Relaxed structures: Fe3Co3Ni4

A uniaxial stress strained Fe3Co3Ni4 along [001]. Positive strain is tensile. The atoms and the rest of the lattice relaxed, so that the only stress is the imposed one.

Fe3Co3Ni4 (P4mm), -2% uniaxial strain along [001], spin-polarized, relaxed in PBE (VASP):
{"group": "P4mm", "cell": {"a": 2.513, "c": 17.534}, "sites": [["Co", "1a", 0, 0, 0.0981], ["Co", "1a", 0, 0, 0.7007], ["Co", "1b", 0.5, 0.5, 0.0035], ["Fe", "1a", 0, 0, 0.2986], ["Fe", "1a", 0, 0, 0.4999], ["Fe", "1a", 0, 0, 0.9014], ["Ni", "1b", 0.5, 0.5, 0.1975], ["Ni", "1b", 0.5, 0.5, 0.3992], ["Ni", "1b", 0.5, 0.5, 0.602], ["Ni", "1b", 0.5, 0.5, 0.799]]}

Fe3Co3Ni4 (P4mm), -1% uniaxial strain along [001], spin-polarized, relaxed in PBE (VASP):
{"group": "P4mm", "cell": {"a": 2.504, "c": 17.713}, "sites": [["Co", "1a", 0, 0, 0.0983], ["Co", "1a", 0, 0, 0.7006], ["Co", "1b", 0.5, 0.5, 0.0035], ["Fe", "1a", 0, 0, 0.2988], ["Fe", "1a", 0, 0, 0.4999], ["Fe", "1a", 0, 0, 0.9012], ["Ni", "1b", 0.5, 0.5, 0.1976], ["Ni", "1b", 0.5, 0.5, 0.3993], ["Ni", "1b", 0.5, 0.5, 0.6019], ["Ni", "1b", 0.5, 0.5, 0.799]]}

Fe3Co3Ni4 (P4mm), +1% uniaxial strain along [001], spin-polarized, relaxed in PBE (VASP):
{"group": "P4mm", "cell": {"a": 2.487, "c": 18.071}, "sites": [["Co", "1a", 0, 0, 0.0986], ["Co", "1a", 0, 0, 0.7004], ["Co", "1b", 0.5, 0.5, 0.0035], ["Fe", "1a", 0, 0, 0.2991], ["Fe", "1a", 0, 0, 0.4998], ["Fe", "1a", 0, 0, 0.901], ["Ni", "1b", 0.5, 0.5, 0.1978], ["Ni", "1b", 0.5, 0.5, 0.3994], ["Ni", "1b", 0.5, 0.5, 0.6017], ["Ni", "1b", 0.5, 0.5, 0.7989]]}

Fe3Co3Ni4 (P4mm), +2% uniaxial strain along [001], spin-polarized, relaxed in PBE (VASP):
{"group": "P4mm", "cell": {"a": 2.479, "c": 18.25}, "sites": [["Co", "1a", 0, 0, 0.0988], ["Co", "1a", 0, 0, 0.7003], ["Co", "1b", 0.5, 0.5, 0.0034], ["Fe", "1a", 0, 0, 0.2992], ["Fe", "1a", 0, 0, 0.4998], ["Fe", "1a", 0, 0, 0.9008], ["Ni", "1b", 0.5, 0.5, 0.1979], ["Ni", "1b", 0.5, 0.5, 0.3994], ["Ni", "1b", 0.5, 0.5, 0.6016], ["Ni", "1b", 0.5, 0.5, 0.7988]]}

Fe3Co3Ni4 (P4mm), +2% uniaxial strain along [001], other dimensions held, spin-polarized, relaxed in PBE (VASP):
{"group": "P4mm", "cell": {"a": 2.495, "c": 18.25}, "sites": [["Co", "1a", 0, 0, 0.0986], ["Co", "1a", 0, 0, 0.7003], ["Co", "1b", 0.5, 0.5, 0.0036], ["Fe", "1a", 0, 0, 0.2991], ["Fe", "1a", 0, 0, 0.4998], ["Fe", "1a", 0, 0, 0.9009], ["Ni", "1b", 0.5, 0.5, 0.1978], ["Ni", "1b", 0.5, 0.5, 0.3994], ["Ni", "1b", 0.5, 0.5, 0.6017], ["Ni", "1b", 0.5, 0.5, 0.7988]]}
